Relaxed structures: Au5Ag

The outermost plane of Au on both faces of a (10-10) film of Au5Ag was replaced by Mg, Ni or Cu. The film has 12 atoms in its cell. They relaxed, at the in-plane lattice that an earlier step gave it.

A (10-10) film of Au5Ag, about 9 Å thick ({11-20} on the underlying hexagonal axes), relaxed in PBEsol:
12
Lattice="4.9544 0 0 0 4.7873 0 0 0 20.1748" pbc="T T F"
Au 0.103 0 6.635
Au 1.537 2.394 6.65
Au 4.038 2.394 7.818
Ag 2.547 0 7.863
Au 0.017 0 9.421
Au 1.666 2.394 9.438
Au 4.143 2.394 10.736
Au 2.495 0 10.754
Ag 0.07 0 12.312
Au 1.561 2.394 12.357
Au 2.58 0 13.54
Au 4.014 2.394 13.525

A (10-10) film of Au5Ag, about 9 Å thick ({11-20} on the underlying hexagonal axes), with Mg for the outermost Au, relaxed in PBEsol:
12
Lattice="4.9544 0 0 0 4.7873 0 0 0 19.9034" pbc="T T F"
Mg 4.757 0 6.455
Mg 1.831 2.394 6.499
Au 4.252 2.394 7.599
Ag 2.377 0 7.776
Au 4.885 0 9.221
Au 1.715 2.394 9.273
Au 4.192 2.394 10.631
Au 2.408 0 10.682
Ag 4.854 0 12.127
Au 1.775 2.394 12.304
Mg 2.28 0 13.448
Mg 4.308 2.394 13.405

A (10-10) film of Au5Ag, about 9 Å thick ({11-20} on the underlying hexagonal axes), with Ni for the outermost Au, spin-polarized, relaxed in PBEsol:
12
Lattice="4.9544 0 0 0 4.7873 0 0 0 19.9034" pbc="T T F"
Ni 0.163 0 6.844
Ni 1.43 2.394 6.866
Au 3.988 2.394 7.505
Ag 2.569 0 7.675
Au 0.075 0 9.298
Au 1.682 2.394 9.323
Au 2.552 0 10.605
Au 4.159 2.394 10.58
Ag 0.092 0 12.229
Au 1.511 2.394 12.399
Ni 3.908 2.394 13.037
Ni 2.64 0 13.059

A (10-10) film of Au5Ag, about 9 Å thick ({11-20} on the underlying hexagonal axes), with Cu for the outermost Au, relaxed in PBEsol:
12
Lattice="4.9544 0 0 0 4.7873 0 0 0 19.9034" pbc="T T F"
Cu 0.094 0 6.785
Cu 1.509 2.394 6.802
Au 4.044 2.394 7.558
Ag 2.53 0 7.691
Au 0.055 0 9.292
Au 1.676 2.394 9.307
Au 2.533 0 10.612
Au 4.153 2.394 10.596
Ag 0.052 0 12.212
Au 1.567 2.394 12.345
Cu 2.571 0 13.119
Cu 3.986 2.394 13.102
